Y2H2Se3S (Pm)

This crystal was built from YHSe2 (Pmn21) by replacing 25% of the Se by S in an ordered pattern.

HSE06+D3: hybrid DFT (VASP), gave the structure
r2SCAN+D3(BJ): meta-GGA DFT (our DFT code), relaxed for itself

Computing times, on virtual CPUs of a shared AMD EPYC server
Method | k-points | One run
HSE06+D3 (VASP) | 3×2×3 | not given
r2SCAN+D3(BJ) (our DFT code) | 6×3×5 | 55 s on 1 CPU
DD-r2SCANH (VASP) | 4×2×3 | not given
One run is the wall time to compute the 8-atom cell from scratch, at fixed geometry with those k-points, plus any analysis of its bands, orbitals and charges, which differs between methods. One run of DD-r2SCANH (VASP) leaves out the run for its permittivity. Semilocal runs correct the energies, forces and stresses of HSE06+D3 (VASP) for a coarse k-mesh, and a single run's time leaves them out.

The formation energy's elemental references include the S8 molecule. HSE06+D3 (VASP): In tests on layered crystals, this functional mostly had a layer's own lattice within 1%, but put the layers 2 to 3% too far apart. The HSE06+D3 k-mesh is coarse, which can put its gap about 0.1 eV off.

data_Y2H2Se3S
_symmetry_space_group_name_H-M 'Pm'
_symmetry_Int_Tables_number 6
_cell_length_a 5.499
_cell_length_b 4.124
_cell_length_c 8.526
_cell_angle_alpha 90
_cell_angle_beta 90.24
_cell_angle_gamma 90
loop_
_atom_site_label
_atom_site_fract_x
_atom_site_fract_y
_atom_site_fract_z
H1 0.2792 0 0.3979
H2 0.7777 0.5 0.5997
S1 0.5057 0 0.9087
Se1 0.0066 0.5 0.1022
Se2 0.5405 0 0.3631
Se3 0.0397 0.5 0.6346
Y1 0.0034 0 0.8667
Y2 0.5062 0.5 0.1273

Property | Method and value
Band gap (eV) | HSE06+D3 gives 2.70, r2SCAN+D3(BJ) gives 2.09
Formation energy (eV/atom) | r2SCAN+D3(BJ) gives −1.429
Volume per atom (Å³) | HSE06+D3 gives 24.17, r2SCAN+D3(BJ) gives 23.53
Harmonic-mean electron mass (m_e) | r2SCAN+D3(BJ) gives 1.163

In HSE06+D3 the gap is indirect; the valence edge is mainly Se p. The hybrid DD-r2SCANH in the program VASP disagrees on the band gap, giving 3.41 eV.

At 0 K, HSE06+D3 finds no imaginary vibration at the zone centre, though the machine-learned potential MACE-MPA-0+D3(BJ) finds it unstable, with imaginary vibration at the zone centre (down to 106i cm⁻¹). Its HSE06+D3 energy of mixing from YHSe2 and YHS2 in the Pmn21 structure is +14 meV/atom.